Relaxed structures: Pb4Cd3SnSe8

One point defect at a time was put into Pb4Cd3SnSe8: Se vacancy (site 5 of 8); Cd vacancy (site 1 of 3); Sn-on-Pb antisite (site 1 of 4). The perfect cell has 32 atoms. Its lattice was held, and the atoms relaxed.

Pb4Cd3SnSe8 (Pm), relaxed in HSE06:
{"group": "Pm", "cell": {"a": 8.444, "b": 4.209, "c": 12.127, "beta": 90.05}, "sites": [["Cd", "1a", 0.9915, 0, 0.5047], ["Cd", "1a", 0.9995, 0, 0.022], ["Cd", "1b", 0.2481, 0.5, 0.2522], ["Pb", "1a", 0.4969, 0, 0.0002], ["Pb", "1b", 0.2456, 0.5, 0.7503], ["Pb", "1b", 0.7547, 0.5, 0.7472], ["Pb", "1b", 0.7551, 0.5, 0.2528], ["Se", "1a", 0.0014, 0, 0.7361], ["Se", "1a", 0.0196, 0, 0.253], ["Se", "1a", 0.4818, 0, 0.25], ["Se", "1a", 0.4986, 0, 0.7447], ["Se", "1b", 0.2322, 0.5, 0.0087], ["Se", "1b", 0.2414, 0.5, 0.4892], ["Se", "1b", 0.7693, 0.5, 0.4951], ["Se", "1b", 0.778, 0.5, 0.9973], ["Sn", "1a", 0.4864, 0, 0.4967]]}

A neutral Se vacancy (site 5 of 8) in Pb4Cd3SnSe8 (Pm), 32-atom cell, relaxed in HSE06:
31
Lattice="0 8.4176 0 8.444 -4.2088 0.0034 -0.0048 4.2088 -12.1273" pbc="T T T"
Pb 4.269 4.209 -12.105
Cd 0.017 8.418 -12.115
Pb 4.273 8.418 -12.101
Cd 0.003 4.209 -11.818
Se 8.333 4.209 -9.395
Se 4.462 4.209 -9.157
Se 8.152 0 -9.116
Pb 2.057 6.375 -9.093
Se 4.287 8.418 -9.15
Pb 2.057 10.461 -9.093
Cd 6.373 2.164 -9.002
Cd 6.373 6.254 -9.002
Cd 8.427 0 -6.264
Se 6.45 1.997 -6.178
Se 6.45 6.421 -6.178
Sn 4.451 0 -6.121
Se 1.957 2.234 -6.116
Sn 4.044 4.209 -6.105
Se 1.957 6.184 -6.116
Cd -0.002 8.418 -5.047
Se 4.386 0 -3.169
Se 4.088 4.209 -3.16
Pb 2.043 2.06 -3.086
Pb 6.413 2.15 -3.059
Pb 6.413 6.268 -3.059
Pb 2.043 6.357 -3.086
Se 0.005 4.209 -2.806
Se 1.934 1.991 -0.071
Se 1.934 6.427 -0.071
Se 6.468 -2.203 -0.032
Se 6.468 2.203 -0.032

A neutral Se vacancy (site 5 of 8) in Pb4Cd3SnSe8 (Pm), 32-atom cell, relaxed in PBEsol:
31
Lattice="0 8.3387 0 8.3351 -4.1694 0.0058 -0.0083 4.1694 -11.9309" pbc="T T T"
Se 6.385 2 -11.898
Se 6.385 6.338 -11.898
Cd 8.323 0 -11.593
Se 8.185 4.169 -9.208
Se 4.349 4.169 -8.97
Se 4.313 8.339 -8.964
Se 8.134 0 -8.882
Cd 6.278 2.122 -8.947
Cd 6.278 6.216 -8.947
Pb 2.024 6.296 -8.948
Pb 2.024 10.382 -8.948
Se 6.366 2.035 -6.073
Se 6.366 6.304 -6.073
Sn 4.326 0 -6.027
Cd 8.324 0 -6.006
Se 1.943 2.151 -5.996
Sn 4.071 4.169 -6.025
Se 1.943 6.187 -5.996
Cd -0.001 8.339 -5.064
Se 4.337 0 -3.086
Pb 6.361 2.197 -3.057
Se 4.036 4.169 -3.078
Pb 6.361 6.142 -3.057
Pb 1.996 1.978 -3.046
Pb 1.996 6.361 -3.046
Se 0.004 4.169 -2.877
Se 1.892 1.997 -0.054
Se 1.892 6.342 -0.054
Pb 4.209 0 -0.01
Cd 8.308 0 -0.001
Pb 4.167 4.169 -0.005

A neutral Se vacancy (site 5 of 8) in Pb4Cd3SnSe8 (Pm), 32-atom cell, relaxed in r2SCAN:
31
Lattice="0 8.423 0 8.4442 -4.2115 0.0061 -0.0087 4.2115 -12.0781" pbc="T T T"
Se 6.46 2.016 -12.053
Pb 4.244 4.211 -12.064
Cd 8.422 4.211 -12.059
Se 6.46 6.407 -12.053
Pb 4.255 8.423 -12.062
Cd 8.432 0 -11.758
Se 8.306 4.211 -9.317
Cd 6.358 2.148 -9.054
Se 4.419 4.211 -9.085
Cd 6.358 6.275 -9.054
Pb 2.042 6.369 -9.053
Se 4.357 8.423 -9.082
Pb 2.042 10.477 -9.053
Se 8.236 0 -9.042
Cd 8.421 0 -6.177
Se 6.447 2.009 -6.152
Se 6.447 6.414 -6.152
Sn 4.451 0 -6.112
Se 1.951 2.227 -6.077
Sn 4.05 4.211 -6.1
Se 1.951 6.196 -6.077
Cd 0.022 8.423 -5.047
Se 4.4 0 -3.124
Pb 2.041 2.045 -3.077
Pb 6.428 2.172 -3.103
Se 4.084 4.211 -3.116
Pb 6.428 6.251 -3.103
Pb 2.041 6.378 -3.077
Se 0.002 4.211 -2.84
Se 1.92 2.006 -0.055
Se 1.92 6.417 -0.055

A neutral Cd vacancy (site 1 of 3) in Pb4Cd3SnSe8 (Pm), 32-atom cell, relaxed in HSE06:
31
Lattice="0 8.4176 0 8.444 -4.2088 0.0034 -0.0048 4.2088 -12.1273" pbc="T T T"
Se 1.94 6.48 -12.105
Pb 4.094 8.418 -12.123
Se 1.94 10.356 -12.105
Pb 4.378 4.209 -12.038
Se 6.469 2.247 -11.922
Se 6.469 6.171 -11.922
Cd 8.418 4.209 -11.812
Cd 6.363 2.042 -9.161
Pb 2.055 2.161 -9.176
Pb 2.055 6.257 -9.176
Cd 6.363 6.376 -9.161
Se 4.222 4.209 -9.088
Se 4.442 8.418 -8.88
Se 8.079 4.209 -8.76
Se 8.376 0 -8.72
Cd 0.31 8.418 -6.207
Sn 4.276 0 -6.106
Cd 8.14 0 -6.115
Se 2.338 1.909 -6.089
Se 6.141 1.952 -6.083
Sn 4.233 4.209 -6.072
Se 2.338 6.509 -6.089
Se 6.141 6.466 -6.083
Se 8.388 4.209 -3.602
Se 0.083 4.209 -3.526
Se 4.258 0 -3.331
Se 4.238 4.209 -3.056
Pb 6.395 -2.115 -2.97
Pb 2.07 2.068 -3
Pb 6.395 2.115 -2.97
Pb 2.07 6.35 -3

A neutral Cd vacancy (site 1 of 3) in Pb4Cd3SnSe8 (Pm), 32-atom cell, relaxed in PBEsol:
31
Lattice="0 8.3387 0 8.3351 -4.1694 0.0058 -0.0083 4.1694 -11.9309" pbc="T T T"
Pb 4.282 4.169 -11.893
Pb 4.101 8.339 -11.91
Se 6.396 2.203 -11.751
Se 6.396 6.136 -11.751
Cd -0.006 8.339 -11.69
Pb 1.999 6.217 -9.004
Pb 1.999 10.46 -9.004
Cd 6.248 2.054 -8.948
Se 4.248 4.169 -8.88
Cd 6.248 6.284 -8.948
Se 4.302 8.339 -8.879
Se 8.122 4.169 -8.722
Se 8.167 0 -8.627
Se 6.179 2.098 -6.05
Se 6.179 6.241 -6.05
Cd -0.004 8.339 -6.056
Cd 8.298 0 -6.006
Se 2.133 2.062 -5.994
Sn 4.179 4.169 -5.995
Se 2.133 6.277 -5.994
Sn 4.176 8.339 -6
Se 0.018 4.169 -3.371
Se 0.016 8.339 -3.42
Se 4.21 0 -3.12
Se 4.196 4.169 -3.113
Pb 2.063 2.069 -2.955
Pb 2.063 6.269 -2.955
Pb 6.332 -2.103 -2.87
Pb 6.332 2.103 -2.87
Se 1.95 2.22 0
Se 1.95 6.119 0

A neutral Cd vacancy (site 1 of 3) in Pb4Cd3SnSe8 (Pm), 32-atom cell, relaxed in r2SCAN:
31
Lattice="0 8.423 0 8.4442 -4.2115 0.0061 -0.0087 4.2115 -12.0781" pbc="T T T"
Se 1.926 6.472 -12.07
Pb 4.086 8.423 -12.06
Se 1.926 10.374 -12.07
Pb 4.367 4.211 -12.008
Se 6.467 2.235 -11.871
Se 6.467 6.188 -11.871
Cd 8.412 4.211 -11.779
Cd 6.342 2.062 -9.071
Se 4.245 4.211 -9.067
Pb 2.035 6.26 -9.136
Cd 6.342 6.361 -9.071
Pb 2.035 10.586 -9.136
Se 4.413 8.423 -8.879
Se 8.124 4.211 -8.755
Se 8.355 0 -8.712
Cd 0.253 8.423 -6.163
Sn 4.27 0 -6.097
Cd 8.187 0 -6.091
Se 2.297 1.933 -6.073
Se 6.174 1.977 -6.1
Se 6.174 6.446 -6.1
Se 2.297 6.49 -6.073
Sn 4.238 4.211 -6.044
Se 0.078 4.211 -3.489
Se 8.399 4.211 -3.537
Se 4.272 0 -3.329
Pb 2.076 2.072 -2.988
Se 4.255 4.211 -3.048
Pb 2.076 6.351 -2.988
Pb 6.409 -2.12 -2.898
Pb 6.409 2.12 -2.898

A neutral Sn-on-Pb antisite (site 1 of 4) in Pb4Cd3SnSe8 (Pm), 32-atom cell, relaxed in HSE06:
32
Lattice="0 8.4176 0 8.444 -4.2088 0.0034 -0.0048 4.2088 -12.1273" pbc="T T T"
Pb 4.263 4.209 -12.073
Se 6.432 2.066 -12.039
Se 6.432 6.352 -12.039
Sn 4.399 8.418 -12.019
Cd 0.057 4.209 -11.835
Cd 0.094 8.418 -11.846
Se 4.333 4.209 -9.192
Se 4.416 8.418 -9.247
Se 8.3 0 -9.051
Pb 2.065 2.119 -9.064
Se 8.23 4.209 -9.095
Pb 2.065 6.299 -9.064
Cd 6.348 2.108 -9.011
Cd 6.348 6.31 -9.011
Se 6.402 2.099 -6.198
Se 6.402 6.319 -6.198
Se 1.925 2.11 -6.13
Se 1.925 6.308 -6.13
Sn 4.313 0 -6.031
Cd 0.034 4.209 -5.967
Sn 4.299 4.209 -6.025
Cd 0.051 8.418 -5.986
Se 4.231 0 -3.232
Se 8.421 0 -3.157
Se 4.232 4.209 -3.221
Se 8.429 4.209 -3.205
Pb 6.368 -2.116 -2.995
Pb 2.063 2.111 -3.047
Pb 6.368 2.116 -2.995
Pb 2.063 6.306 -3.047
Se 1.856 2.086 -0.043
Se 1.856 6.332 -0.043

A neutral Sn-on-Pb antisite (site 1 of 4) in Pb4Cd3SnSe8 (Pm), 32-atom cell, relaxed in PBEsol:
32
Lattice="0 8.3387 0 8.3351 -4.1694 0.0058 -0.0083 4.1694 -11.9309" pbc="T T T"
Cd 0.003 4.169 -11.853
Pb 4.171 4.169 -11.919
Cd 8.298 4.169 -11.86
Sn 4.196 8.339 -11.908
Se 6.376 2.055 -11.807
Se 6.376 6.283 -11.807
Se 4.319 8.339 -8.962
Se 8.176 0 -8.922
Cd 6.277 2.083 -8.936
Se 4.328 4.169 -8.907
Se 8.175 4.169 -8.936
Pb 2.036 6.256 -8.943
Cd 6.277 6.256 -8.936
Pb 2.036 10.421 -8.943
Se 6.356 2.083 -6.075
Se 6.356 6.256 -6.075
Sn 4.198 0 -6.001
Cd 8.328 0 -5.976
Se 1.943 2.088 -5.978
Sn 4.197 4.169 -5.975
Cd 8.329 4.169 -5.971
Se 1.943 6.251 -5.978
Pb 6.28 -2.088 -2.981
Se 4.18 0 -3.046
Se 8.332 0 -2.997
Pb 2.057 2.088 -2.99
Pb 6.28 2.088 -2.981
Se 4.181 4.169 -2.971
Pb 2.057 6.251 -2.99
Se 0.002 8.339 -3.029
Se 1.908 2.102 -0.001
Se 1.908 6.237 -0.001

A neutral Sn-on-Pb antisite (site 1 of 4) in Pb4Cd3SnSe8 (Pm), 32-atom cell, relaxed in r2SCAN:
32
Lattice="0 8.423 0 8.4442 -4.2115 0.0061 -0.0087 4.2115 -12.0781" pbc="T T T"
Se 6.441 2.064 -11.971
Pb 4.246 4.211 -12.03
Se 6.441 6.359 -11.971
Sn 4.371 8.423 -11.97
Cd 0.05 8.423 -11.905
Cd 0.038 4.211 -11.836
Se 4.402 8.423 -9.189
Se 4.363 4.211 -9.134
Se 8.264 4.211 -9.059
Se 8.295 0 -9.013
Cd 6.359 2.113 -8.999
Pb 2.067 6.309 -9.033
Cd 6.359 6.31 -8.999
Pb 2.067 10.537 -9.033
Se 6.405 2.093 -6.164
Se 6.405 6.33 -6.164
Se 1.921 2.121 -6.081
Se 1.921 6.302 -6.081
Sn 4.3 0 -6.012
Cd 0.007 4.211 -5.973
Sn 4.269 4.211 -6.004
Cd 0.026 8.423 -5.998
Se 4.23 0 -3.202
Se 4.228 4.211 -3.185
Se 8.429 4.211 -3.167
Se 8.421 0 -3.06
Pb 6.365 -2.12 -2.988
Pb 2.067 2.111 -3.027
Pb 6.365 2.12 -2.988
Pb 2.067 6.312 -3.027
Se 1.879 2.088 -0.022
Se 1.879 6.335 -0.022
